Relaxed structures: SrYBS4

In SrYBS4, one B atom in 4 was replaced by Be, Zn or Ge. All runs used one cell of 28 atoms, in which the atoms and the lattice relaxed.

SrYBS4 (P21/m), relaxed in r2SCAN:
{"group": "P2_1/m", "cell": {"a": 6.157, "b": 6.294, "c": 7.953, "beta": 107.5}, "sites": [["B", "2e", 0.2829, 0.25, 0.1892], ["S", "2e", 0.0941, 0.25, 0.349], ["S", "2e", 0.1065, 0.25, 0.9403], ["S", "4f", 0.4839, 0.0089, 0.2354], ["Sr", "2e", 0.2203, 0.75, 0.4292], ["Y", "2e", 0.2705, 0.75, 0.9469]]}

SrYBS4 (P21/m), relaxed in PBEsol:
{"group": "P2_1/m", "cell": {"a": 6.062, "b": 6.193, "c": 7.888, "beta": 107.69}, "sites": [["B", "2e", 0.2845, 0.25, 0.191], ["S", "2e", 0.0953, 0.25, 0.3512], ["S", "2e", 0.1092, 0.25, 0.9398], ["S", "4f", 0.488, 0.006, 0.2377], ["Sr", "2e", 0.2196, 0.75, 0.4288], ["Y", "2e", 0.2718, 0.75, 0.9469]]}

SrYBS4 (P21/m), relaxed in r2SCAN+rVV10:
{"group": "P2_1/m", "cell": {"a": 6.122, "b": 6.256, "c": 7.922, "beta": 107.69}, "sites": [["B", "2e", 0.2849, 0.25, 0.1906], ["S", "2e", 0.0959, 0.25, 0.3508], ["S", "2e", 0.1079, 0.25, 0.94], ["S", "4f", 0.4867, 0.0075, 0.237], ["Sr", "2e", 0.2195, 0.75, 0.429], ["Y", "2e", 0.2706, 0.75, 0.9468]]}

SrYBS4 (P21/m), relaxed in HSE06:
{"group": "P2_1/m", "cell": {"a": 6.15, "b": 6.273, "c": 7.946, "beta": 107.36}, "sites": [["B", "2e", 0.2816, 0.25, 0.1886], ["S", "2e", 0.0932, 0.25, 0.3477], ["S", "2e", 0.107, 0.25, 0.9407], ["S", "4f", 0.4825, 0.0095, 0.2347], ["Sr", "2e", 0.2202, 0.75, 0.4289], ["Y", "2e", 0.2702, 0.75, 0.9471]]}

Be substituting for B in SrYBS4 (P21/m), 1 in 4, relaxed in r2SCAN:
28
Lattice="3.8335 0 7.62 -6.2422 6.2069 -0.0013 -6.2422 -6.2069 -0.0013" pbc="T T T"
Y -8.074 -1.621 0.404
Y -1.832 -1.483 0.405
S -6.971 1.552 0.446
S -7.033 -4.655 0.59
B -4.961 -1.573 1.434
B -4.961 4.677 1.434
S -3.779 -3.053 1.782
S -10.022 -0.05 1.781
S -3.815 -0.057 1.764
S -3.815 3.16 1.764
S -0.255 -1.557 2.643
S -6.497 -1.546 2.641
Sr -5.865 -4.655 3.308
Sr -5.853 1.552 3.278
Sr -2.749 -1.612 4.347
Sr -2.749 4.715 4.347
S -8.279 1.552 4.872
S -2.152 1.552 4.967
S -4.993 -3.068 5.79
S 1.249 -0.035 5.791
S -4.826 0.058 5.86
S -4.826 3.045 5.86
Be -3.66 -4.655 6.179
B -3.645 1.552 6.212
S -1.65 -1.645 7.178
Y -6.899 1.552 7.205
Y -0.548 1.552 7.179
S -1.65 4.748 7.178

Be substituting for B in SrYBS4 (P21/m), 1 in 4, relaxed in PBEsol:
28
Lattice="3.7686 0 7.5514 -6.1601 6.0712 0.0105 -6.1601 -6.0712 0.0105" pbc="T T T"
Y -7.964 -1.585 0.42
Y -1.804 -1.451 0.41
S -6.902 1.518 0.465
S -6.963 -4.553 0.608
B -4.894 -1.537 1.441
B -4.894 4.572 1.441
S -3.712 -3.006 1.786
S -9.872 -0.029 1.796
S -3.747 -0.036 1.776
S -3.747 3.071 1.776
S -6.414 -1.513 2.65
S -0.254 -1.523 2.639
Sr -5.794 -4.553 3.291
Sr -5.788 1.518 3.257
Sr -2.716 -1.575 4.319
Sr -2.716 4.611 4.319
S -8.184 1.518 4.831
S -2.134 1.518 4.917
S -4.96 -2.983 5.734
S 1.2 -0.053 5.724
S -4.797 0.038 5.804
S -4.797 2.997 5.804
Be -3.626 -4.553 6.132
B -3.611 1.518 6.161
S -1.623 -1.601 7.116
Y -0.558 1.518 7.125
S -1.623 4.637 7.116
Y -6.828 1.518 7.158

Be substituting for B in SrYBS4 (P21/m), 1 in 4, relaxed in r2SCAN+rVV10:
28
Lattice="3.8068 0 7.5819 -6.2142 6.1552 0.0064 -6.2142 -6.1552 0.0064" pbc="T T T"
Y -8.032 -1.606 0.417
Y -1.818 -1.471 0.411
S -6.959 1.539 0.458
S -7.012 -4.616 0.598
B -4.931 -1.558 1.443
B -4.931 4.635 1.443
S -3.753 -3.037 1.787
S -9.967 -0.04 1.793
S -3.786 -0.046 1.775
S -3.786 3.124 1.775
S -0.249 -1.544 2.647
S -6.464 -1.533 2.653
Sr -5.846 -4.616 3.3
Sr -5.834 1.539 3.269
Sr -2.737 -1.595 4.33
Sr -2.737 4.673 4.33
S -8.255 1.539 4.847
S -2.157 1.539 4.934
S -4.991 -3.036 5.761
S -4.827 0.048 5.827
S 1.223 -0.042 5.754
S -4.827 3.03 5.827
Be -3.655 -4.616 6.149
B -3.645 1.539 6.181
S -1.64 -1.619 7.144
Y -0.565 1.539 7.149
S -1.64 4.697 7.144
Y -6.879 1.539 7.18

Be substituting for B in SrYBS4 (P21/m), 1 in 4, relaxed in HSE06:
28
Lattice="3.8477 0 7.6396 -6.245 6.1514 -0.0116 -6.245 -6.1514 -0.0116" pbc="T T T"
Y -8.068 -1.616 0.397
Y -1.823 -1.459 0.409
S -6.979 1.538 0.429
S -7.047 -4.614 0.58
B -4.963 -1.56 1.423
B -4.963 4.635 1.423
S -3.783 -3.025 1.773
S -10.028 -0.05 1.761
S -3.823 -0.054 1.753
S -3.823 3.129 1.753
S -6.496 -1.535 2.625
S -0.251 -1.541 2.637
Sr -5.866 -4.614 3.294
Sr -5.859 1.538 3.269
Sr -2.736 -1.602 4.351
Sr -2.736 4.677 4.351
S -8.267 1.538 4.88
S -2.141 1.538 4.985
S -4.983 -3.042 5.791
S 1.262 -0.034 5.803
S -4.817 0.059 5.866
S -4.817 3.017 5.866
Be -3.638 -4.614 6.194
B -3.623 1.538 6.224
S -1.636 -1.635 7.192
Y -6.901 1.538 7.213
Y -0.549 1.538 7.194
S -1.636 4.711 7.192

Zn substituting for B in SrYBS4 (P21/m), 1 in 4, relaxed in r2SCAN:
28
Lattice="3.8739 0 7.6509 -6.2967 6.2354 -0.0071 -6.2967 -6.2354 -0.0071" pbc="T T T"
Y -8.144 -1.606 0.412
Y -1.847 -1.511 0.419
S -7.011 1.559 0.448
S -7.072 -4.677 0.734
B -5.009 -1.595 1.422
B -5.009 4.712 1.422
S -3.852 -0.074 1.716
S -3.852 3.191 1.716
S -3.819 -3.065 1.798
S -10.115 -0.053 1.791
S -6.542 -1.527 2.632
S -6.542 4.644 2.632
Sr -5.801 1.559 3.278
Sr -5.886 -4.677 3.357
Sr -2.754 -1.609 4.356
Sr -2.754 4.726 4.356
S -8.211 1.559 4.797
S -2.181 1.559 4.978
S -5.163 -2.97 5.784
S 1.133 -0.147 5.791
S -4.842 0.072 5.903
S -4.842 3.046 5.903
Zn -3.692 -4.677 6.179
B -3.656 1.559 6.251
S -1.686 -1.729 7.202
Y -6.965 1.559 7.245
Y -0.57 1.559 7.185
S -1.686 4.846 7.202

Zn substituting for B in SrYBS4 (P21/m), 1 in 4, relaxed in PBEsol:
28
Lattice="3.8134 0 7.5792 -6.2194 6.097 0.0036 -6.2194 -6.097 0.0036" pbc="T T T"
Y -8.037 -1.575 0.428
Y -1.818 -1.473 0.425
S -6.944 1.524 0.468
S -7.012 -4.573 0.752
B -4.944 -1.557 1.425
B -4.944 4.605 1.425
S -3.786 -0.052 1.724
S -3.786 3.1 1.724
S -3.754 -3.017 1.797
S -9.974 -0.032 1.8
S -6.46 -1.494 2.641
S -6.46 4.543 2.641
Sr -5.817 -4.573 3.338
Sr -5.737 1.524 3.256
Sr -2.725 -1.574 4.323
Sr -2.725 4.623 4.323
S -8.122 1.524 4.749
S -2.167 1.524 4.922
S -5.136 -2.879 5.727
S 1.084 -0.169 5.723
S -4.815 0.054 5.846
S -4.815 2.995 5.846
Zn -3.66 -4.573 6.127
B -3.62 1.524 6.198
S -1.661 -1.682 7.135
Y -0.578 1.524 7.124
S -1.661 4.73 7.135
Y -6.901 1.524 7.191

Zn substituting for B in SrYBS4 (P21/m), 1 in 4, relaxed in r2SCAN+rVV10:
28
Lattice="3.8443 0 7.611 -6.2676 6.1824 0.0026 -6.2676 -6.1824 0.0026" pbc="T T T"
Y -8.1 -1.593 0.428
Y -1.832 -1.499 0.425
S -6.996 1.546 0.463
S -7.055 -4.637 0.742
B -4.978 -1.578 1.432
B -4.978 4.669 1.432
S -3.82 -0.063 1.729
S -3.82 3.154 1.729
S -3.791 -3.049 1.802
S -10.059 -0.042 1.805
S -6.507 -1.514 2.647
S -6.507 4.605 2.647
Sr -5.866 -4.637 3.35
Sr -5.782 1.546 3.271
Sr -2.744 -1.592 4.338
Sr -2.744 4.683 4.338
S -8.19 1.546 4.771
S -2.188 1.546 4.945
S -5.161 -2.937 5.757
S 1.107 -0.154 5.755
S -4.847 0.063 5.871
S -4.847 3.028 5.871
Zn -3.688 -4.637 6.148
B -3.656 1.546 6.221
S -1.679 -1.699 7.168
Y -6.949 1.546 7.22
Y -0.586 1.546 7.156
S -1.679 4.79 7.168

Zn substituting for B in SrYBS4 (P21/m), 1 in 4, relaxed in HSE06:
28
Lattice="3.8893 0 7.6746 -6.3055 6.1791 -0.0154 -6.3055 -6.1791 -0.0154" pbc="T T T"
Y -8.145 -1.606 0.411
Y -1.84 -1.483 0.426
S -7.019 1.545 0.432
S -7.099 -4.634 0.736
B -5.018 -1.581 1.413
B -5.018 4.67 1.413
S -3.866 -0.07 1.703
S -3.866 3.16 1.703
S -3.826 -3.035 1.791
S -10.132 -0.054 1.776
S -6.546 -1.513 2.62
S -6.546 4.603 2.62
Sr -5.895 -4.634 3.346
Sr -5.811 1.545 3.27
Sr -2.741 -1.599 4.364
Sr -2.741 4.688 4.364
S -8.197 1.545 4.808
S -2.175 1.545 5.001
S -5.167 -2.929 5.787
S 1.138 -0.161 5.803
S -4.841 0.076 5.917
S -4.841 3.013 5.917
Zn -3.679 -4.634 6.192
B -3.634 1.545 6.271
S -1.678 -1.721 7.224
Y -0.568 1.545 7.203
S -1.678 4.811 7.224
Y -6.977 1.545 7.265

Ge substituting for B in SrYBS4 (P21/m), 1 in 4, relaxed in r2SCAN:
28
Lattice="3.8756 0 7.5863 -6.3106 6.3654 -0.0009 -6.3106 -6.3654 -0.0009" pbc="T T T"
Y -1.848 -1.654 0.426
Y -8.158 -1.528 0.425
S -7.121 1.591 0.478
S -7.016 -4.774 0.607
B -5.013 -1.616 1.421
B -5.013 4.798 1.421
S -3.841 -0.095 1.706
S -3.841 3.278 1.706
S -3.86 -3.116 1.829
S -10.171 -0.067 1.828
S -6.558 -1.556 2.633
S -6.558 4.739 2.633
Sr -5.756 1.591 3.24
Sr -5.97 -4.774 3.306
Sr -2.748 -1.556 4.326
Sr -2.748 4.739 4.326
S -8.138 1.591 4.834
S -2.206 1.591 4.919
S -5.213 -3.035 5.788
S 1.098 -0.148 5.789
S -4.838 0.07 5.825
S -4.838 3.113 5.825
Ge -3.767 -4.774 6.054
B -3.733 1.591 6.174
S -1.697 -1.696 7.138
S -1.697 4.878 7.138
Y -6.821 1.591 7.22
Y -0.682 1.591 7.164

Ge substituting for B in SrYBS4 (P21/m), 1 in 4, relaxed in PBEsol:
28
Lattice="3.8417 0 7.5134 -6.2229 6.2426 -0.0175 -6.2229 -6.2426 -0.0175" pbc="T T T"
Y -1.815 -1.65 0.424
Y -8.038 -1.471 0.406
S -7.074 1.561 0.461
S -6.895 -4.682 0.621
B -4.924 -1.569 1.399
B -4.924 4.69 1.399
S -3.752 -0.063 1.683
S -3.752 3.184 1.683
S -3.791 -3.072 1.811
S -10.014 -0.049 1.793
S -6.456 -1.506 2.608
S -6.456 4.628 2.608
Sr -5.684 1.561 3.187
Sr -5.863 -4.682 3.273
Sr -2.711 -1.521 4.258
Sr -2.711 4.642 4.258
S -8.078 1.561 4.764
S -2.168 1.561 4.828
S -5.108 -2.957 5.688
S 1.115 -0.165 5.706
S -4.785 0.048 5.72
S -4.785 3.073 5.72
Ge -3.711 -4.682 6.028
B -3.678 1.561 6.073
S -1.622 -1.619 7.04
S -1.622 4.74 7.04
Y -6.692 1.561 7.124
Y -0.683 1.561 7.077

Ge substituting for B in SrYBS4 (P21/m), 1 in 4, relaxed in r2SCAN+rVV10:
28
Lattice="3.8558 0 7.5435 -6.2774 6.3166 -0.0014 -6.2774 -6.3166 -0.0014" pbc="T T T"
Y -1.833 -1.651 0.428
Y -8.11 -1.507 0.426
S -7.103 1.579 0.48
S -6.986 -4.737 0.608
B -4.973 -1.598 1.422
B -4.973 4.756 1.422
S -3.802 -0.081 1.706
S -3.802 3.24 1.706
S -3.83 -3.102 1.83
S -10.107 -0.056 1.829
S -6.516 -1.537 2.635
S -6.516 4.695 2.635
Sr -5.735 1.579 3.22
Sr -5.939 -4.737 3.291
Sr -2.737 -1.543 4.297
Sr -2.737 4.701 4.297
S -8.13 1.579 4.798
S -2.2 1.579 4.873
S -5.179 -3.005 5.741
S 1.098 -0.153 5.742
S -4.829 0.06 5.776
S -4.829 3.098 5.776
Ge -3.757 -4.737 6.024
B -3.725 1.579 6.125
S -1.67 -1.669 7.092
Y -0.687 1.579 7.122
S -1.67 4.828 7.092
Y -6.785 1.579 7.176

Ge substituting for B in SrYBS4 (P21/m), 1 in 4, relaxed in HSE06:
28
Lattice="3.876 0 7.5884 -6.3049 6.3501 -0.0042 -6.3049 -6.3501 -0.0042" pbc="T T T"
Y -1.846 -1.649 0.422
Y -8.151 -1.526 0.418
S -7.115 1.588 0.468
S -7.004 -4.763 0.601
B -5.013 -1.614 1.414
B -5.013 4.789 1.414
S -3.846 -0.1 1.697
S -3.846 3.275 1.697
S -3.859 -3.103 1.826
S -10.164 -0.072 1.822
S -6.552 -1.554 2.617
S -6.552 4.729 2.617
Sr -5.751 1.588 3.234
Sr -5.967 -4.763 3.299
Sr -2.735 -1.547 4.329
Sr -2.735 4.722 4.329
S -8.112 1.588 4.846
S -2.2 1.588 4.927
S -5.214 -3.03 5.792
S 1.091 -0.145 5.797
S -4.821 0.072 5.827
S -4.821 3.103 5.827
Ge -3.757 -4.763 6.053
B -3.718 1.588 6.175
S -1.693 -1.704 7.143
S -1.693 4.879 7.143
Y -6.81 1.588 7.22
Y -0.679 1.588 7.165
